Monoclinic Ba2FeGaF9 from first principles

The starting structure is that of Ba2CuAlF9 (P21), with Cu replaced by Fe, and Al replaced by Ga.

VASP relaxed the atoms and the lattice in PBE+U, with PBE PAW potentials (F, Fe_pv, Ga_d, Ba_sv_GW), a 520 eV cutoff, Gaussian smearing of 0.05 eV, U = 5.3 eV on Fe d and 4×3×3 k-points along the computed cell's own vectors. r2SCAN was run once at that geometry, with no U, from the same starting spins. The spins are collinear and spin–orbit coupling is left out, so no moment has an orbital part. An atom's moment is the part within a sphere round it, so the atoms' moments needn't add up to the cell's. In a test, such moments on V to Ni lay typically 0.2 to 0.4 μB from measured ordered moments. In a test, a search of spin orders like the one below ended with antiparallel spins for three in four known antiferromagnets, and with parallel ones for seven in eight ferromagnets.

Computing times, on virtual CPUs of a shared server
Method | k-points | Work | Runs | Total CPU time
PBE+U (VASP) | 4×3×3 | 1 cell of 26 atoms, relaxed | 7 | 12 h
r2SCAN (VASP) | 4×3×3 | 1 cell of 26 atoms, fixed geometry | 1 | 2.5 h
A total includes any relaxation, mostly from another method's geometry, and further runs for band edges, spin states, other properties or references, whose cells and meshes can differ.

The PBE+U formation energy is against the pure elements, each relaxed by the same method but with no U on Fe. It includes the fitted corrections of Wang et al. (2021) that the Materials Project uses: −0.462 eV for each F and −2.256 eV for each Fe. In a test on known compounds, such values lay typically 0.05 eV per atom from measured enthalpies, and over 0.18 in one case of ten. It doesn't show whether the crystal is stable against other compounds.

Net spin moment of the 26-atom cell: PBE+U gives 8.00 μB, r2SCAN gives 8.00 μB
Formation energy: PBE+U gives −3.474 eV/atom
Volume: PBE+U gives 15.60 Å³ per atom

In PBE+U the state given has parallel spins, and a gap at the computed k-points. Its spins started with sizes of 5 μB on Fe. The crystal was first relaxed from a start with parallel spins, and one other pattern of signs was then tried at that geometry. The first state is the one given. The other had antiparallel spins that cancel, and lay within 1 meV per atom of Fe of it, above or below. So small a difference leaves the true order open. The relaxation kept the symmetry of the atoms and their starting spins. Any distortions of under 0.02 Å were then averaged out.

The crystal is monoclinic, P21 (No. 4), with a = 5.850 Å, b = 7.657 Å, c = 9.056 Å, β = 91.8°. These and the sites are of the conventional cell, and the computed one has 26 atoms.

Element | Site | Position | Spin moment in PBE+U (μB) | Spin moment in r2SCAN (μB)
F | 2a | 0.0273, 0.8665, 0.1684 | 0.02 | 0.04
F | 2a | 0.0180, 0.7103, 0.6801 | 0.00 | 0.00
F | 2a | 0.5347, 0.8041, 0.1724 | 0.02 | 0.04
F | 2a | 0.5155, 0.1758, 0.3121 | 0.00 | 0.00
F | 2a | 0.1713, 0.5189, 0.0833 | 0.04 | 0.07
F | 2a | 0.2571, 0.8255, 0.4507 | 0.02 | 0.02
F | 2a | 0.0544, 0.0572, 0.6340 | 0.01 | 0.02
F | 2a | 0.6958, 0.4070, 0.1270 | 0.00 | 0.00
F | 2a | 0.5198, 0.0227, 0.6244 | 0.01 | 0.02
Fe | 2a | 0.2505, 0.6781, 0.2455 | 3.77 | 3.68
Ga | 2a | 0.7275, 0.3658, 0.3300 | 0.00 | 0.01
Ba | 2a | 0.2168, 0.1733, 0.0535 | 0.00 | 0.00
Ba | 2a | 0.2256, 0.3946, 0.5977 | 0.00 | 0.00